Relaxed structures: LaTiO3

In LaTiO3, one O atom in 24 (4-fold site) was replaced by H or Br. All runs used one cell of 40 atoms, in which the atoms and the lattice relaxed.

LaTiO3 (Pnma), relaxed in BEEF-vdW (VASP):
{"group": "Pnma", "cell": {"a": 5.668, "b": 7.963, "c": 5.605}, "sites": [["La", "4c", 0.0411, 0.75, 0.4939], ["O", "4c", 0.0112, 0.25, 0.0656], ["O", "8d", 0.2117, 0.0351, 0.7102], ["Ti", "4a", 0, 0, 0]]}

H substituting for O (4-fold site) in LaTiO3 (Pnma), 1 in 24, relaxed in r2SCAN (our DFT code):
40
Lattice="-5.6167 0 -5.5769 5.6084 0 -5.5685 -0.0041 -7.8397 -5.5727" pbc="T T T"
La -0.228 -5.888 -13.891
O 1.183 -4.145 -12.75
O 1.19 -7.582 -12.744
O -1.625 -7.606 -12.314
O 4.004 -7.576 -12.329
O -1.608 -4.183 -12.333
O -0.058 -1.96 -11.518
La -3.023 -5.882 -11.172
La 2.59 -5.877 -11.168
Ti -5.61 -7.834 -11.145
Ti 0 -7.835 -11.133
Ti 0.003 -3.926 -11.141
O 0.045 -5.879 -10.813
O 1.602 -3.677 -9.96
O -1.194 -3.643 -9.548
O -1.194 -0.277 -9.548
O -2.762 -5.858 -8.683
O 2.851 -5.901 -8.678
Ti -2.811 -7.81 -8.372
Ti -2.801 -3.86 -8.37
Ti 2.802 -3.95 -8.368
La 0.231 -1.96 -8.391
Ti -2.801 -0.06 -8.37
La -0.224 -5.871 -8.318
H -2.967 -1.96 -7.985
O 2.764 -1.96 -8.018
O 1.187 -7.615 -7.177
O 1.195 -4.177 -7.171
O -1.621 -4.153 -6.741
O -0.072 -1.96 -5.957
Ti 0.004 -3.925 -5.56
La 3.016 -1.96 -5.567
La -2.553 -1.96 -5.536
O 0.049 -5.881 -5.24
O 1.604 -3.643 -4.396
O 1.604 -0.277 -4.396
O -4.007 -0.243 -4.391
O -1.203 -3.682 -3.978
O -1.203 -0.238 -3.978
La 0.161 -1.96 -2.796

H substituting for O (4-fold site) in LaTiO3 (Pnma), 1 in 24, relaxed in PBEsol (our DFT code):
40
Lattice="-5.5861 0 -5.5254 5.5803 0 -5.5196 -0.0029 -7.7846 -5.5225" pbc="T T T"
La -0.237 -5.85 -13.763
O 1.182 -7.531 -12.635
O 1.179 -4.114 -12.642
O -1.619 -7.558 -12.201
O 3.981 -7.522 -12.211
O -1.602 -4.155 -12.214
O -0.05 -1.946 -11.419
La -3.018 -5.843 -11.076
La 2.565 -5.834 -11.073
Ti -5.576 -7.777 -11.045
Ti 0.001 -7.781 -11.031
Ti 0.007 -3.9 -11.042
O 0.049 -5.839 -10.719
O 1.602 -3.651 -9.875
O -1.181 -3.613 -9.455
O -1.181 -0.279 -9.455
O 2.835 -5.865 -8.595
O -2.748 -5.812 -8.598
Ti -2.793 -7.755 -8.294
Ti 2.79 -3.922 -8.292
Ti -2.784 -3.844 -8.298
La 0.245 -1.946 -8.312
Ti -2.784 -0.048 -8.298
La -0.234 -5.827 -8.24
H -2.954 -1.946 -7.909
O 2.751 -1.946 -7.946
O 1.182 -7.563 -7.12
O 1.185 -4.146 -7.113
O -1.616 -4.119 -6.678
O -0.083 -1.946 -5.905
Ti 0.004 -3.896 -5.509
La -2.535 -1.946 -5.481
La 3.026 -1.946 -5.516
O 0.052 -5.838 -5.197
O 1.602 -3.609 -4.359
O 1.602 -0.283 -4.359
O -3.979 -0.241 -4.355
O -1.193 -3.657 -3.935
O -1.193 -0.235 -3.935
La 0.176 -1.946 -2.779

H substituting for O (4-fold site) in LaTiO3 (Pnma), 1 in 24, relaxed in BEEF-vdW (VASP):
40
Lattice="-5.6807 0 -5.6238 5.6733 0 -5.6164 -0.0037 -7.9207 -5.6201" pbc="T T T"
La -0.245 -5.949 -14
O 1.193 -7.642 -12.866
O 1.195 -4.191 -12.871
O -1.656 -7.675 -12.412
O 4.038 -7.633 -12.418
O -1.639 -4.248 -12.422
O -0.081 -1.98 -11.64
La -3.079 -5.947 -11.28
La 2.598 -5.934 -11.277
Ti -5.677 -7.918 -11.238
Ti -0.002 -7.917 -11.227
Ti 0 -3.963 -11.235
O 0.054 -5.939 -10.882
O 1.631 -3.685 -10.056
O -1.202 -3.655 -9.606
O -1.202 -0.305 -9.606
O 2.886 -5.953 -8.775
O -2.791 -5.928 -8.779
Ti -2.834 -3.941 -8.45
La 0.26 -1.98 -8.46
Ti -2.834 -0.019 -8.45
Ti -2.84 -7.894 -8.441
La -0.241 -5.932 -8.38
Ti 2.837 -3.988 -8.437
H -2.963 -1.98 -8.05
O 2.787 -1.98 -8.059
O 1.199 -7.69 -7.25
O 1.196 -4.239 -7.246
O -1.652 -4.206 -6.792
O -0.084 -1.98 -6.032
Ti 0.002 -3.964 -5.607
La -2.572 -1.98 -5.565
La 3.069 -1.98 -5.613
O 0.058 -5.942 -5.261
O 1.637 -3.66 -4.442
O -4.042 -0.275 -4.44
O 1.637 -0.301 -4.442
O -1.206 -3.69 -3.999
O -1.206 -0.27 -3.999
La 0.192 -1.98 -2.829

H substituting for O (4-fold site) in LaTiO3 (Pnma), 1 in 24, relaxed in HSE06 (our DFT code) (doubtful: this method may have relaxed the cell to another structure than the given one):
40
Lattice="-5.6024 0 -5.578 5.6001 0 -5.5755 -0.0012 -7.763 -5.5767" pbc="T T T"
La -0.256 -5.814 -13.93
O 1.207 -7.473 -12.759
O 1.165 -4.126 -12.778
O -1.61 -7.524 -12.32
O 4.02 -7.486 -12.348
O -1.581 -4.159 -12.35
O -0.095 -1.941 -11.506
Ti -5.59 -7.756 -11.157
La -3.032 -5.811 -11.185
La 2.569 -5.834 -11.183
Ti 0.011 -3.889 -11.156
O 0.061 -5.814 -10.814
O 1.588 -3.635 -9.983
O -1.172 -3.645 -9.572
O -1.172 -0.236 -9.572
O -2.721 -5.818 -8.746
O 2.881 -5.826 -8.745
Ti -2.805 -7.733 -8.385
La -0.255 -5.831 -8.353
Ti 2.796 -3.912 -8.384
La 0.221 -1.941 -8.447
Ti -2.776 -3.646 -8.345
Ti -2.776 -0.236 -8.345
O 2.787 -1.941 -8.022
H -3.192 -1.941 -7.761
O 1.167 -7.518 -7.201
O 1.208 -4.172 -7.182
O -1.609 -4.12 -6.744
O 0.022 -1.941 -5.992
Ti 0.031 -3.878 -5.579
Ti 0.031 -0.003 -5.579
La -2.422 -1.941 -5.532
La 2.993 -1.941 -5.499
O 0.062 -5.83 -5.237
O 1.594 -3.624 -4.4
O 1.594 -0.258 -4.4
O -4.012 -0.247 -4.407
O -1.175 -3.636 -3.982
O -1.175 -0.245 -3.982
La 0.147 -1.941 -2.748

Br substituting for O (4-fold site) in LaTiO3 (Pnma), 1 in 24, relaxed in r2SCAN (our DFT code):
40
Lattice="-5.6004 0 -5.5923 5.5996 0 -5.5913 -0.0004 -8.1752 -5.5918" pbc="T T T"
Ti 2.79 -8.174 -13.977
La -0.195 -6.118 -13.961
O 1.181 -7.965 -12.831
O 1.163 -4.412 -12.83
O 3.991 -7.976 -12.367
O -1.596 -7.721 -12.402
O -1.609 -4.287 -12.368
O -0.246 -2.044 -11.364
La 2.588 -6.152 -11.263
La -3.012 -6.111 -11.264
Ti 0.019 -8.134 -11.227
Ti 5.584 -8.135 -11.152
Ti -0.016 -4.128 -11.152
O 0.077 -6.129 -10.884
O 1.604 -3.782 -10.014
O -1.17 -4.023 -9.542
O -1.17 -0.065 -9.542
O -2.797 -6.279 -8.724
O 2.803 -5.984 -8.724
Ti 2.774 -7.864 -8.482
Ti -2.826 -4.399 -8.483
La 0.264 -2.044 -8.512
La -0.195 -6.145 -8.369
Ti 2.79 -4.089 -8.385
O 2.82 -2.044 -8.091
Br -2.727 -2.044 -7.97
O 1.164 -7.851 -7.238
O 1.181 -4.297 -7.239
O -1.596 -4.542 -6.811
O 0.015 -2.044 -5.985
Ti 0.02 -4.129 -5.635
La 2.811 -2.044 -5.594
O 0.077 -6.134 -5.293
La -2.409 -2.044 -5.155
O 1.667 -3.968 -4.49
O 1.667 -0.12 -4.49
O -3.995 -0.306 -4.423
O -1.122 -3.808 -3.958
O -1.122 -0.279 -3.958
La -0.071 -2.044 -2.538

Br substituting for O (4-fold site) in LaTiO3 (Pnma), 1 in 24, relaxed in PBEsol (our DFT code):
40
Lattice="-5.5538 0 -5.5367 5.5587 0 -5.5415 0.0025 -8.1235 -5.5391" pbc="T T T"
La -0.189 -6.076 -13.83
O 1.171 -7.927 -12.722
O 1.149 -4.356 -12.717
O -1.589 -7.69 -12.276
O 3.956 -7.938 -12.245
O -1.6 -4.247 -12.242
La -2.985 -6.072 -11.153
La 2.571 -6.113 -11.155
O -0.256 -2.031 -11.209
Ti 0.024 -8.085 -11.124
Ti 5.547 -8.084 -11.047
Ti -0.01 -4.101 -11.045
O 0.08 -6.092 -10.803
O 1.61 -3.767 -9.933
O -1.144 -4.022 -9.437
O -1.144 -0.039 -9.437
O -2.775 -6.24 -8.624
O 2.781 -5.945 -8.627
La 0.266 -2.031 -8.455
Ti 2.752 -7.815 -8.398
Ti -2.804 -4.37 -8.396
La -0.192 -6.109 -8.291
Ti 2.777 -4.056 -8.312
Ti 2.777 -0.006 -8.312
O 2.807 -2.031 -8.034
Br -2.688 -2.031 -7.912
O 1.146 -7.83 -7.178
O 1.168 -4.259 -7.183
O -1.592 -4.495 -6.737
O 0.028 -2.031 -5.922
Ti 0.022 -4.1 -5.585
La 2.771 -2.031 -5.55
O 0.078 -6.093 -5.264
La -2.372 -2.031 -5.111
O 1.666 -3.957 -4.46
O 1.666 -0.105 -4.46
O -3.949 -0.294 -4.392
O -1.099 -3.794 -3.914
O -1.099 -0.268 -3.914
La -0.064 -2.031 -2.487

Br substituting for O (4-fold site) in LaTiO3 (Pnma), 1 in 24, relaxed in BEEF-vdW (VASP):
40
Lattice="-5.6771 0 -5.6612 5.6682 0 -5.6521 -0.0045 -8.2229 -5.6566" pbc="T T T"
Ti 2.811 -8.22 -14.123
La -0.227 -6.153 -14.116
O 1.187 -7.975 -12.972
O 1.18 -4.481 -12.98
O -1.621 -7.735 -12.552
O 4.036 -7.981 -12.508
O -1.636 -4.353 -12.512
O -0.228 -2.056 -11.592
Ti 0.007 -8.187 -11.357
La 2.589 -6.185 -11.404
La -3.083 -6.149 -11.408
Ti 5.647 -8.183 -11.283
Ti -0.025 -4.151 -11.287
O 0.075 -6.164 -10.961
O 1.609 -3.777 -10.121
O -1.203 -3.982 -9.666
O -1.203 -0.13 -9.666
O -2.822 -6.311 -8.878
O 2.851 -6.023 -8.873
Ti 2.805 -7.911 -8.592
Ti -2.868 -4.423 -8.597
La 0.268 -2.056 -8.572
La -0.223 -6.181 -8.459
Ti 2.815 -4.115 -8.467
O 2.838 -2.056 -8.141
Br -2.764 -2.056 -8.006
O 1.184 -7.853 -7.323
O 1.192 -4.36 -7.315
O -1.616 -4.599 -6.896
O -0.02 -2.056 -6.081
Ti 0.011 -4.147 -5.7
La 2.922 -2.056 -5.634
O 0.079 -6.17 -5.305
La -2.469 -2.056 -5.186
O 1.677 -3.946 -4.534
O -4.059 -0.334 -4.469
O 1.677 -0.165 -4.534
O -1.145 -3.801 -4
O -1.145 -0.311 -4
La -0.035 -2.056 -2.631
